Crystal record: Ta2Rh3 (I4/mmm)

Ta2Rh3 was built from V2Rh3 (Immm) by replacing V by Hf, then replacing Hf by Ta.

VASP relaxed the cell in PBEsol, with PBE PAW potentials (Rh_pv, Ta_pv), a 500 eV cutoff, Gaussian smearing of 0.1 eV. That geometry also served for r2SCAN (GPAW). A copy was also relaxed with the machine-learned potential PET-OMat-S.

Computing times, on virtual CPUs of a shared Intel Xeon server
Method | k-points | One run
PBEsol (VASP) | 10×10×10 | not given
TM (VASP) | 10×10×10 | not given
r2SCAN (GPAW) | 10×10×10 | 13 min on 4 CPUs
RPA@r2SCAN (VASP) | n/a | not given
PET-OMat-S | n/a | under 1 s on 1 CPU
One run is the wall time to compute the 5-atom cell from scratch, at fixed geometry with those k-points, plus any analysis of its bands, orbitals and charges, which differs between methods. The RPA's time for a cell covers about twenty starts of its program, on the primitive cell and several k-meshes, which count as one run.

A machine-learned potential finds that this structure, once disturbed, distorts and gains at least 23 meV per atom. The density of states is a broadened average over interpolated bands, and can be 20% or more from the value at the Fermi level itself.

The crystal is tetragonal (I4/mmm). Its primitive cell in POSCAR format:
Ta2Rh3
1.0
-3.2822 0 0
0 3.2822 0
1.6411 -1.6411 -7.1479
Ta Rh
2 3
Direct
0.6102 0.6102 0.2204
0.3898 0.3898 0.7796
0 0 0
0.8061 0.8061 0.6122
0.1939 0.1939 0.3878

Property | PBEsol | PET-OMat-S | r2SCAN
Formation energy (eV/atom) | −0.452 | −0.478 | n/a
Volume per atom (Å³) | 15.40 | 15.97 | n/a
Density of states at E_F (states/eV per atom) | 0.65 | n/a | 0.59

It has no band gap in PBEsol, and the states at the Fermi level are mainly Rh d and Ta d.

At 0 K, PET-OMat-S finds it unstable against strain. The RPA's numerical error is about 5 meV per atom in a crystal with a clear gap and 15 in one without, or at times three times that, so it doesn't resolve smaller differences. In RPA@r2SCAN (VASP), at the PBEsol geometry and so with some strain energy, this crystal's formation energy from the elements is −0.479 eV/atom.